Relaxed structures: MgZn3S4

Biaxial strain was applied to MgZn3S4 in the (001) plane. Positive strain is tensile. The atoms and the rest of the lattice relaxed, so that the only stress is the imposed one.

MgZn3S4 (P-43m), relaxed in LDA (GPAW):
{"group": "P-43m", "cell": {"a": 5.364}, "sites": [["Mg", "1a", 0, 0, 0], ["S", "4e", 0.2575, 0.2575, 0.2575], ["Zn", "3c", 0, 0.5, 0.5]]}

MgZn3S4 (P-43m), relaxed in OFR2 (VASP):
{"group": "P-43m", "cell": {"a": 5.428}, "sites": [["Mg", "1a", 0, 0, 0], ["S", "4e", 0.2561, 0.2561, 0.2561], ["Zn", "3c", 0, 0.5, 0.5]]}

MgZn3S4 (P-43m), relaxed in SCAN (VASP):
{"group": "P-43m", "cell": {"a": 5.437}, "sites": [["Mg", "1a", 0, 0, 0], ["S", "4e", 0.2562, 0.2562, 0.2562], ["Zn", "3c", 0, 0.5, 0.5]]}

MgZn3S4 (P-43m), -1.5% biaxial strain in the (001) plane, relaxed in r2SCAN (VASP):
{"group": "P-42m", "cell": {"a": 5.372, "c": 5.553}, "sites": [["Mg", "1a", 0, 0, 0], ["S", "4n", 0.2559, 0.2559, 0.2561], ["Zn", "1d", 0.5, 0.5, 0], ["Zn", "2f", 0, 0.5, 0.5]]}

MgZn3S4 (P-43m), -1.5% biaxial strain in the (001) plane, relaxed in PBEsol (Quantum ESPRESSO):
{"group": "P-42m", "cell": {"a": 5.344, "c": 5.529}, "sites": [["Mg", "1a", 0, 0, 0], ["S", "4n", 0.2569, 0.2569, 0.2571], ["Zn", "1d", 0.5, 0.5, 0], ["Zn", "2f", 0, 0.5, 0.5]]}

MgZn3S4 (P-43m), -1.5% biaxial strain in the (001) plane, relaxed in LDA (GPAW):
{"group": "P-42m", "cell": {"a": 5.284, "c": 5.465}, "sites": [["Mg", "1a", 0, 0, 0], ["S", "4n", 0.2574, 0.2574, 0.2576], ["Zn", "1d", 0.5, 0.5, 0], ["Zn", "2f", 0, 0.5, 0.5]]}

MgZn3S4 (P-43m), -1.5% biaxial strain in the (001) plane, relaxed in OFR2 (VASP):
{"group": "P-42m", "cell": {"a": 5.347, "c": 5.535}, "sites": [["Mg", "1a", 0, 0, 0], ["S", "4n", 0.256, 0.256, 0.2562], ["Zn", "1d", 0.5, 0.5, 0], ["Zn", "2f", 0, 0.5, 0.5]]}

MgZn3S4 (P-43m), -1.5% biaxial strain in the (001) plane, relaxed in SCAN (VASP):
{"group": "P-42m", "cell": {"a": 5.354, "c": 5.547}, "sites": [["Mg", "1a", 0, 0, 0], ["S", "4n", 0.256, 0.256, 0.2563], ["Zn", "1d", 0.5, 0.5, 0], ["Zn", "2f", 0, 0.5, 0.5]]}

MgZn3S4 (P-43m), -3% biaxial strain in the (001) plane, relaxed in r2SCAN (VASP):
{"group": "P-42m", "cell": {"a": 5.29, "c": 5.654}, "sites": [["Mg", "1a", 0, 0, 0], ["S", "4n", 0.2558, 0.2558, 0.2562], ["Zn", "1d", 0.5, 0.5, 0], ["Zn", "2f", 0, 0.5, 0.5]]}

MgZn3S4 (P-43m), -3% biaxial strain in the (001) plane, relaxed in PBEsol (Quantum ESPRESSO):
{"group": "P-42m", "cell": {"a": 5.263, "c": 5.628}, "sites": [["Mg", "1a", 0, 0, 0], ["S", "4n", 0.2568, 0.2568, 0.2571], ["Zn", "1d", 0.5, 0.5, 0], ["Zn", "2f", 0, 0.5, 0.5]]}

MgZn3S4 (P-43m), -3% biaxial strain in the (001) plane, relaxed in LDA (GPAW):
{"group": "P-42m", "cell": {"a": 5.203, "c": 5.564}, "sites": [["Mg", "1a", 0, 0, 0], ["S", "4n", 0.2573, 0.2573, 0.2576], ["Zn", "1d", 0.5, 0.5, 0], ["Zn", "2f", 0, 0.5, 0.5]]}

MgZn3S4 (P-43m), -3% biaxial strain in the (001) plane, relaxed in OFR2 (VASP):
{"group": "P-42m", "cell": {"a": 5.266, "c": 5.628}, "sites": [["Mg", "1a", 0, 0, 0], ["S", "4n", 0.2559, 0.2559, 0.2563], ["Zn", "1d", 0.5, 0.5, 0], ["Zn", "2f", 0, 0.5, 0.5]]}

MgZn3S4 (P-43m), -3% biaxial strain in the (001) plane, relaxed in SCAN (VASP):
{"group": "P-42m", "cell": {"a": 5.272, "c": 5.647}, "sites": [["Mg", "1a", 0, 0, 0], ["S", "4n", 0.256, 0.256, 0.2563], ["Zn", "1d", 0.5, 0.5, 0], ["Zn", "2f", 0, 0.5, 0.5]]}

MgZn3S4 (P-43m), -4.5% biaxial strain in the (001) plane, relaxed in r2SCAN (VASP):
{"group": "P-42m", "cell": {"a": 5.209, "c": 5.746}, "sites": [["Mg", "1a", 0, 0, 0], ["S", "4n", 0.2557, 0.2557, 0.2562], ["Zn", "1d", 0.5, 0.5, 0], ["Zn", "2f", 0, 0.5, 0.5]]}

MgZn3S4 (P-43m), -4.5% biaxial strain in the (001) plane, relaxed in PBEsol (Quantum ESPRESSO):
{"group": "P-42m", "cell": {"a": 5.181, "c": 5.726}, "sites": [["Mg", "1a", 0, 0, 0], ["S", "4n", 0.2566, 0.2566, 0.2571], ["Zn", "1d", 0.5, 0.5, 0], ["Zn", "2f", 0, 0.5, 0.5]]}

MgZn3S4 (P-43m), -4.5% biaxial strain in the (001) plane, relaxed in LDA (GPAW):
{"group": "P-42m", "cell": {"a": 5.123, "c": 5.66}, "sites": [["Mg", "1a", 0, 0, 0], ["S", "4n", 0.2571, 0.2571, 0.2576], ["Zn", "1d", 0.5, 0.5, 0], ["Zn", "2f", 0, 0.5, 0.5]]}

MgZn3S4 (P-43m), -4.5% biaxial strain in the (001) plane, relaxed in OFR2 (VASP):
{"group": "P-42m", "cell": {"a": 5.184, "c": 5.724}, "sites": [["Mg", "1a", 0, 0, 0], ["S", "4n", 0.2558, 0.2558, 0.2563], ["Zn", "1d", 0.5, 0.5, 0], ["Zn", "2f", 0, 0.5, 0.5]]}

MgZn3S4 (P-43m), -4.5% biaxial strain in the (001) plane, relaxed in SCAN (VASP):
{"group": "P-42m", "cell": {"a": 5.191, "c": 5.751}, "sites": [["Mg", "1a", 0, 0, 0], ["S", "4n", 0.2558, 0.2558, 0.2563], ["Zn", "1d", 0.5, 0.5, 0], ["Zn", "2f", 0, 0.5, 0.5]]}

MgZn3S4 (P-43m), -4.5% biaxial strain in the (001) plane, other dimensions held, relaxed in r2SCAN (VASP):
{"group": "P-42m", "cell": {"a": 5.209, "c": 5.454}, "sites": [["Mg", "1a", 0, 0, 0], ["S", "4n", 0.2557, 0.2557, 0.256], ["Zn", "1d", 0.5, 0.5, 0], ["Zn", "2f", 0, 0.5, 0.5]]}

MgZn3S4 (P-43m), -4.5% biaxial strain in the (001) plane, other dimensions held, relaxed in PBEsol (Quantum ESPRESSO):
{"group": "P-42m", "cell": {"a": 5.181, "c": 5.425}, "sites": [["Mg", "1a", 0, 0, 0], ["S", "4n", 0.2565, 0.2565, 0.2568], ["Zn", "1d", 0.5, 0.5, 0], ["Zn", "2f", 0, 0.5, 0.5]]}

MgZn3S4 (P-43m), -4.5% biaxial strain in the (001) plane, other dimensions held, relaxed in LDA (GPAW):
{"group": "P-42m", "cell": {"a": 5.123, "c": 5.364}, "sites": [["Mg", "1a", 0, 0, 0], ["S", "4n", 0.257, 0.257, 0.2572], ["Zn", "1d", 0.5, 0.5, 0], ["Zn", "2f", 0, 0.5, 0.5]]}

MgZn3S4 (P-43m), -4.5% biaxial strain in the (001) plane, other dimensions held, relaxed in OFR2 (VASP):
{"group": "P-42m", "cell": {"a": 5.184, "c": 5.428}, "sites": [["Mg", "1a", 0, 0, 0], ["S", "4n", 0.2558, 0.2558, 0.256], ["Zn", "1d", 0.5, 0.5, 0], ["Zn", "2f", 0, 0.5, 0.5]]}

MgZn3S4 (P-43m), -4.5% biaxial strain in the (001) plane, other dimensions held, relaxed in SCAN (VASP):
{"group": "P-42m", "cell": {"a": 5.191, "c": 5.436}, "sites": [["Mg", "1a", 0, 0, 0], ["S", "4n", 0.2558, 0.2558, 0.2561], ["Zn", "1d", 0.5, 0.5, 0], ["Zn", "2f", 0, 0.5, 0.5]]}
